Computed properties of Sn2Cd2SeTe3 (Pmm2)

Sn2Cd2SeTe3 was built from Sn2Ge2SeTe3 (Pm; itself made from GeTe by substitution) by replacing Ge by Cd.

How was it computed?
The geometry is from rev-vdW-DF2 (VASP, 500 eV cutoff) under symmetry constraints.

Computing times, on virtual CPUs of a shared server
Method | k-points | One run
rev-vdW-DF2 (VASP) | 8×8×3 | 3.2 min on 2 CPUs
One run is the wall time to compute the 8-atom cell from scratch, at fixed geometry with those k-points, plus any analysis of its bands, orbitals and charges, which differs between methods.

An atom moved by 1.1 Å as the cell relaxed, so its bonds may not be those that it was built with. The density of states is a broadened average over interpolated bands, and can be 20% or more from the value at the Fermi level itself.

Where are the atoms?
The crystal is orthorhombic, Pmm2 (No. 25), with a = 4.320 Å, b = 12.342 Å, c = 4.340 Å. Its sites are Cd 2h (1/2, 0.2599, 0.250); Se 1d (1/2, 1/2, 0.230); Sn 1b (0, 1/2, 0.781), 1a (0, 0, 3/4); Te 1c (1/2, 0, 0.249), 2g (0, 0.2507, 0.745).

What does the calculation predict?
Property | rev-vdW-DF2
Formation energy (eV/atom) | −0.330
Volume per atom (Å³) | 28.92
Density of states at E_F (states/eV per atom) | 0.22

It has no band gap in rev-vdW-DF2, and the states at the Fermi level are mainly Te p and Sn s.